Computed properties of Y3ZnGa2 (P-3m1)

The starting structure is a calculated one from the Alexandria database (agm005741236).

Method
Our DFT code relaxed the cell in r2SCAN, with our DFT code's soft PAW datasets, plane waves to 500 eV, Gaussian smearing of 0.1 eV. That geometry also served for the hybrid HSE06 (our DFT code). A copy was also relaxed with PBEsol (our DFT code) and the machine-learned potential PET-MAD-S 1.6.

Computing times, on virtual CPUs of a shared AMD EPYC server
Method | k-points | One run
r2SCAN (our DFT code) | 8×8×3 | 50 s on 1 CPU
r2SCAN (VASP) | 8×8×3 | not given
PBEsol (our DFT code) | 8×8×3 | 30 s on 1 CPU
r2SCAN (our DFT code, second run) | 8×8×3 | 43 s on 1 CPU
MS-B86bl (VASP) | 8×8×3 | not given
HSE06 (our DFT code) | 8×8×3 | 46 s on 8 CPUs
PET-MAD-S 1.6 | n/a | under 1 s on 1 CPU
One run is the wall time to compute the 12-atom cell from scratch, at fixed geometry with those k-points, plus any analysis of its bands, orbitals and charges, which differs between methods.

HSE06 tends to make a metal's bands too wide and its moments too large, so a GGA is often nearer to measurement. The density of states is a broadened average over interpolated bands, and can be 20% or more from the value at the Fermi level itself.

Properties
Formation energy (eV/atom): r2SCAN gives −0.603, PBEsol gives −0.567, PET-MAD-S 1.6 gives −0.598
Volume per atom (Å³): r2SCAN gives 22.62, PBEsol gives 21.85, PET-MAD-S 1.6 gives 22.67
Bulk modulus (GPa): PBEsol gives 72, PET-MAD-S 1.6 gives 62
Density of states within 0.4 eV of E_F (states/eV per atom): r2SCAN gives 0.51, HSE06 gives 0.41, PBEsol gives 0.57
Shear modulus (GPa): PBEsol gives 41, PET-MAD-S 1.6 gives 30
Debye temperature from elasticity (K): PBEsol gives 309, PET-MAD-S 1.6 gives 268
Highest phonon at Γ (cm⁻¹): PBEsol gives 188, PET-MAD-S 1.6 gives 164

It has no band gap in r2SCAN, and the states at the Fermi level are mainly Y d. It has none in HSE06 either.

Stability
At 0 K, PBEsol finds no imaginary vibration at the zone centre.

Structure
Trigonal, P-3m1 (No. 164), with a = 5.039 Å, c = 12.344 Å
Zn 2d (2/3, 1/3, 0.1677)
Ga 1a (0, 0, 0), 1b (0, 0, 1/2), 2d (1/3, 2/3, 0.3274)
Y 2c (0, 0, 1/4), 2d (1/3, 2/3, 0.0822), 2d (2/3, 1/3, 0.4175)